CdPb3Te4 (Pm-3m)

This crystal was modelled from PbS (Fm-3m) by replacing S by Te, then replacing 25% of the Pb by Cd in an ordered pattern.

PBEsol: plane-wave DFT (VASP), gave the structure
PET-OMat-S: machine-learned potential, relaxed for itself
r2SCAN: meta-GGA DFT (our DFT code), relaxed for itself

Computing times, on virtual CPUs of a shared Intel Xeon (Granite Rapids) server
Method | k-points | One run
PBEsol (VASP) | 6×6×6 | not given
r2SCAN (our DFT code) | 6×6×6 | 55 s on 1 CPU
HSE06 (our DFT code) | 3×3×3 | 1.7 min on 2 CPUs
PET-OMat-S | n/a | under 1 s on 1 CPU
One run is the wall time to compute the 8-atom cell from scratch, at fixed geometry with those k-points, plus any analysis of its bands, orbitals and charges, which differs between methods.

A machine-learned potential finds that this structure, once disturbed, distorts and gains at least 18 meV per atom.

The crystal is cubic (Pm-3m). Its primitive cell in JSON:
{"lattice_angstrom": [[6.3398, 0.0, 0.0], [0.0, -6.3398, 0.0], [0.0, 0.0, -6.3398]], "species": ["Te", "Te", "Te", "Te", "Cd", "Pb", "Pb", "Pb"], "fractional": [[0.5, 0.5, 0.5], [0.5, 0.0, 0.0], [0.0, 0.5, 0.0], [0.0, 0.0, 0.5], [0.0, 0.0, 0.0], [0.0, 0.5, 0.5], [0.5, 0.0, 0.5], [0.5, 0.5, 0.0]]}

Property | Method and value
Formation energy (eV/atom) | PBEsol gives −0.321, PET-OMat-S gives −0.359, r2SCAN gives −0.458
Volume per atom (Å³) | PBEsol gives 31.85, PET-OMat-S gives 34.00, r2SCAN gives 33.17
Bulk modulus (GPa) | PBEsol gives 47, PET-OMat-S gives 41, r2SCAN gives 44
Shear modulus (GPa) | PBEsol gives 24, PET-OMat-S gives 19, r2SCAN gives 22

It has no band gap in PBEsol, and the states at the Fermi level are mainly Te p and Cd s.

At 0 K, PET-OMat-S finds it unstable, with imaginary vibration at the zone centre (down to 34i cm⁻¹).